Relaxed structures: Pt5S2Se6Te2

In Pt5S2Se6Te2, one Te atom in 4 (site 1 of 2) was replaced by Sb or Bi. All runs used one cell of 30 atoms, in which the atoms and the lattice relaxed.

Pt5S2Se6Te2 (P1), relaxed in r2SCAN+D3(BJ):
30
Lattice="-0.0318 3.751 -5.2382 0.0326 3.7539 5.2404 16.2517 -1.8745 0.0941" pbc="T T T"
Pt 16.138 1.877 -5.108
S 11.88 1.876 -4.089
Te 2.134 3.751 -3.789
Te 8.696 3.752 -3.697
Se 4.384 3.753 -1.36
Se 10.833 0.001 -1.346
Se 10.833 3.754 -1.345
Se 1.05 1.877 -1.212
Se 14.037 1.878 -1.247
Se 1.05 5.629 -1.211
S 7.65 1.877 -1.061
S 7.651 5.63 -1.06
Pt 6.548 0.001 0.034
Pt 12.95 0.001 0.012
Pt 3.291 1.877 -0.014
Pt 9.802 1.877 0.038
Pt 6.549 3.753 0.035
Pt 12.951 3.754 0.013
Pt 3.292 5.629 -0.012
Pt 9.802 5.63 0.04
Pt 16.17 1.878 0.131
S 11.912 1.877 1.151
Se 5.438 1.876 1.258
Se 5.438 5.629 1.259
Se 15.058 0.002 1.387
Se 15.058 3.754 1.388
Te 2.166 3.753 1.45
Te 8.729 3.753 1.543
Se 4.416 3.754 3.879
Se 14.069 1.879 3.992

Pt5S2Se6Te2 (P1), relaxed in rVV10:
30
Lattice="-0.0461 3.8415 -5.2315 0.0472 3.8443 5.2335 16.6291 -1.919 0.1364" pbc="T T T"
Pt 16.494 1.922 -5.058
S 12.132 1.922 -4.022
Te 2.169 3.842 -3.766
Te 8.883 3.843 -3.638
Se 4.496 3.843 -1.384
Se 11.088 0.002 -1.337
Se 11.088 3.844 -1.336
Se 1.071 1.922 -1.24
Se 14.36 1.924 -1.227
Se 1.071 5.765 -1.239
S 7.838 1.923 -1.061
S 7.839 5.766 -1.06
Pt 6.705 0.001 0.048
Pt 3.37 1.922 -0.019
Pt 6.706 3.844 0.049
Pt 3.371 5.765 -0.018
Pt 13.247 0.002 0.057
Pt 10.031 1.923 0.068
Pt 13.248 3.845 0.058
Pt 10.031 5.766 0.069
Pt 16.541 1.924 0.175
S 12.179 1.923 1.21
Se 5.561 1.922 1.289
Se 5.562 5.765 1.29
Se 15.406 0.002 1.462
Te 2.216 3.843 1.466
Se 15.407 3.845 1.463
Te 8.93 3.844 1.594
Se 4.543 3.845 3.849
Se 14.407 1.925 4.006

Pt5S2Se6Te2 (P1), relaxed in HSE06+D3(BJ):
30
Lattice="-0.0241 3.7341 -4.8452 0.0249 3.7351 4.8459 16.1703 -1.8655 0.0639" pbc="T T T"
Pt 16.058 1.869 -4.745
S 11.818 1.868 -3.709
Te 2.134 3.734 -3.455
Te 8.652 3.735 -3.368
Se 4.362 3.735 -1.351
Se 10.8 0.001 -1.32
Se 10.801 3.736 -1.32
Se 1.032 1.868 -1.19
Se 13.946 1.869 -1.222
Se 1.033 5.602 -1.19
S 7.611 1.869 -1.072
S 7.611 5.603 -1.072
Pt 6.514 0.001 0.001
Pt 12.886 0.001 0.028
Pt 3.278 1.868 -0.041
Pt 9.756 1.868 0.012
Pt 6.514 3.735 0.001
Pt 12.886 3.736 0.028
Pt 3.278 5.602 -0.041
Pt 9.757 5.603 0.012
Pt 16.082 1.869 0.101
S 11.842 1.868 1.137
Se 5.416 1.868 1.209
Se 5.417 5.603 1.209
Se 15.005 0.002 1.357
Te 2.159 3.735 1.391
Se 15.006 3.736 1.358
Te 8.677 3.735 1.477
Se 4.387 3.736 3.494
Se 13.971 1.869 3.624

Sb substituting for Te (site 1 of 2) in Pt5S2Se6Te2 (P1), 1 in 4, relaxed in r2SCAN+D3(BJ):
30
Lattice="-0.0079 3.7591 -5.1373 0.0065 3.7541 5.1334 16.3122 -1.8813 0.0098" pbc="T T T"
Pt 16.215 1.878 -5.113
S 11.963 1.897 -4.078
Te 2.168 3.758 -3.709
Te 8.77 3.757 -3.635
Se 10.866 0 -1.498
Se 4.351 3.755 -1.397
Se 10.837 3.754 -1.351
Se 14.085 1.883 -1.342
Se 1.049 1.873 -1.221
Se 1.048 5.639 -1.227
S 7.684 1.889 -1.036
S 7.684 5.62 -1.038
Pt 13.002 -0.003 -0.103
Pt 12.999 3.755 -0.072
Pt 6.572 -0.002 0.036
Pt 3.3 1.878 -0.031
Pt 9.841 1.873 0.01
Pt 16.226 1.875 0.022
Pt 6.574 3.755 0.043
Pt 3.3 5.634 -0.034
Pt 9.842 5.636 0.006
S 11.97 1.86 1.059
Se 5.452 1.882 1.239
Se 5.451 5.629 1.237
Se 15.118 -0.003 1.276
Se 15.118 3.754 1.275
Te 2.169 3.757 1.415
Sb 8.811 3.756 1.531
Se 14.084 1.865 3.787
Se 4.411 3.753 3.774

Sb substituting for Te (site 1 of 2) in Pt5S2Se6Te2 (P1), 1 in 4, relaxed in rVV10:
30
Lattice="-0.0265 3.8448 -5.1996 0.025 3.8396 5.1957 16.6601 -1.9244 0.0685" pbc="T T T"
Pt 16.538 1.92 -5.112
S 12.187 1.936 -4.063
Te 2.196 3.844 -3.748
Te 8.937 3.843 -3.636
Se 11.115 0 -1.478
Se 4.452 3.84 -1.425
Se 14.383 1.925 -1.309
Se 11.072 3.839 -1.337
Se 1.066 5.767 -1.254
Se 1.066 1.916 -1.249
S 7.86 1.93 -1.037
S 7.86 5.749 -1.038
Pt 13.274 -0.003 -0.04
Pt 3.373 1.921 -0.034
Pt 10.052 1.918 0.049
Pt 13.272 3.84 -0.015
Pt 3.373 5.761 -0.037
Pt 10.052 5.763 0.045
Pt 6.718 -0.002 0.053
Pt 16.568 1.918 0.086
Pt 6.721 3.841 0.058
S 12.213 1.906 1.138
Se 5.568 1.926 1.275
Se 5.566 5.757 1.274
Se 15.436 -0.004 1.374
Te 2.216 3.842 1.44
Se 15.436 3.84 1.371
Sb 8.985 3.842 1.594
Se 4.535 3.839 3.811
Se 14.399 1.908 3.881

Sb substituting for Te (site 1 of 2) in Pt5S2Se6Te2 (P1), 1 in 4, relaxed in HSE06+D3(BJ):
30
Lattice="-0.0241 3.736 -4.8159 0.0238 3.733 4.8137 16.1797 -1.8678 0.0623" pbc="T T T"
Pt 16.062 1.868 -4.735
S 11.832 1.881 -3.696
Te 2.131 3.736 -3.432
Te 8.665 3.736 -3.331
Se 10.809 0.001 -1.395
Se 4.335 3.733 -1.369
Se 10.775 3.733 -1.276
Se 1.035 1.864 -1.196
Se 13.955 1.873 -1.24
Se 1.035 5.604 -1.201
S 7.63 1.868 -1.027
S 7.63 5.598 -1.028
Pt 6.517 -0.001 0.027
Pt 12.895 -0.001 -0.008
Pt 3.279 1.867 -0.042
Pt 9.765 1.859 0.031
Pt 6.517 3.734 0.026
Pt 12.891 3.734 0.015
Pt 3.279 5.601 -0.045
Pt 9.766 5.609 0.029
Pt 16.089 1.867 0.081
S 11.856 1.856 1.122
Se 5.414 1.872 1.216
Se 5.413 5.597 1.214
Se 15.01 -0.001 1.332
Se 15.008 3.735 1.33
Te 2.154 3.735 1.376
Sb 8.705 3.735 1.512
Se 4.4 3.733 3.477
Se 13.971 1.859 3.567

Bi substituting for Te (site 1 of 2) in Pt5S2Se6Te2 (P1), 1 in 4, relaxed in r2SCAN+D3(BJ):
30
Lattice="-0.0277 3.7627 -5.1814 0.0261 3.7563 5.1765 16.3176 -1.8834 0.0769" pbc="T T T"
S 11.953 1.897 -4.068
Te 2.145 3.762 -3.75
Te 8.759 3.76 -3.632
Se 10.931 0 -1.464
Se 4.324 3.758 -1.417
Se 14.098 1.887 -1.288
Se 10.832 3.755 -1.292
Se 1.045 1.873 -1.228
Se 1.046 5.645 -1.234
S 7.701 1.891 -0.984
S 7.7 5.623 -0.987
Pt 13.021 -0.004 -0.044
Pt 3.293 1.879 -0.035
Pt 6.548 3.758 0.042
Pt 13.004 3.757 -0.02
Pt 3.293 5.639 -0.038
Pt 6.574 -0.002 0.069
Pt 9.859 1.862 0.057
Pt 16.232 1.878 0.084
Pt 16.225 5.634 0.081
Pt 9.86 5.652 0.052
S 11.98 1.863 1.114
Se 5.436 1.889 1.243
Se 5.435 5.628 1.241
Se 15.121 -0.003 1.336
Se 15.12 3.757 1.334
Te 2.167 3.76 1.415
Bi 8.776 3.759 1.681
Se 4.437 3.755 3.824
Se 14.113 1.862 3.882

Bi substituting for Te (site 1 of 2) in Pt5S2Se6Te2 (P1), 1 in 4, relaxed in rVV10:
30
Lattice="-0.0458 3.848 -5.2318 0.0441 3.8413 5.2268 16.6714 -1.9261 0.1327" pbc="T T T"
S 12.181 1.936 -4.045
Te 2.174 3.848 -3.778
Te 8.93 3.846 -3.624
Se 11.185 0 -1.452
Se 4.429 3.843 -1.443
Se 1.062 1.915 -1.254
Se 14.402 1.929 -1.256
Se 11.073 3.84 -1.282
Se 1.064 5.773 -1.261
S 7.88 1.932 -0.986
S 7.879 5.751 -0.989
Pt 13.298 -0.004 0.018
Pt 3.367 1.922 -0.038
Pt 13.283 3.842 0.034
Pt 3.366 5.766 -0.041
Pt 6.723 -0.002 0.085
Pt 10.074 1.906 0.091
Pt 16.58 1.92 0.145
Pt 6.696 3.843 0.056
Pt 10.075 5.779 0.087
Pt 16.573 5.762 0.142
S 12.226 1.91 1.188
Se 5.552 1.932 1.278
Se 5.551 5.756 1.276
Se 15.445 -0.004 1.432
Te 2.215 3.845 1.441
Se 15.444 3.842 1.427
Bi 8.95 3.844 1.747
Se 4.56 3.84 3.848
Se 14.434 1.904 3.963

Bi substituting for Te (site 1 of 2) in Pt5S2Se6Te2 (P1), 1 in 4, relaxed in HSE06+D3(BJ):
30
Lattice="-0.0349 3.7383 -4.8585 0.0345 3.7345 4.8558 16.2015 -1.8691 0.0968" pbc="T T T"
S 11.849 1.883 -3.718
Te 2.117 3.738 -3.471
Te 8.678 3.738 -3.348
Se 10.893 0.001 -1.391
Se 4.307 3.735 -1.388
Se 1.031 1.863 -1.203
Se 13.986 1.877 -1.218
Se 10.783 3.734 -1.248
Se 1.034 5.609 -1.208
S 7.645 1.878 -0.978
S 7.644 5.592 -0.979
Pt 12.932 -0.001 0.019
Pt 9.796 1.846 0.049
Pt 3.271 1.867 -0.045
Pt 6.491 3.736 0.021
Pt 12.912 3.736 0.033
Pt 3.272 5.605 -0.048
Pt 9.797 5.625 0.046
Pt 6.523 -0.001 0.056
Pt 16.114 1.869 0.111
Pt 16.106 5.602 0.106
S 11.883 1.856 1.143
Se 5.399 1.876 1.219
Se 5.399 5.597 1.217
Se 15.032 -0.001 1.36
Te 2.154 3.737 1.38
Se 15.027 3.736 1.355
Bi 8.685 3.737 1.624
Se 4.416 3.734 3.523
Se 14.008 1.855 3.628
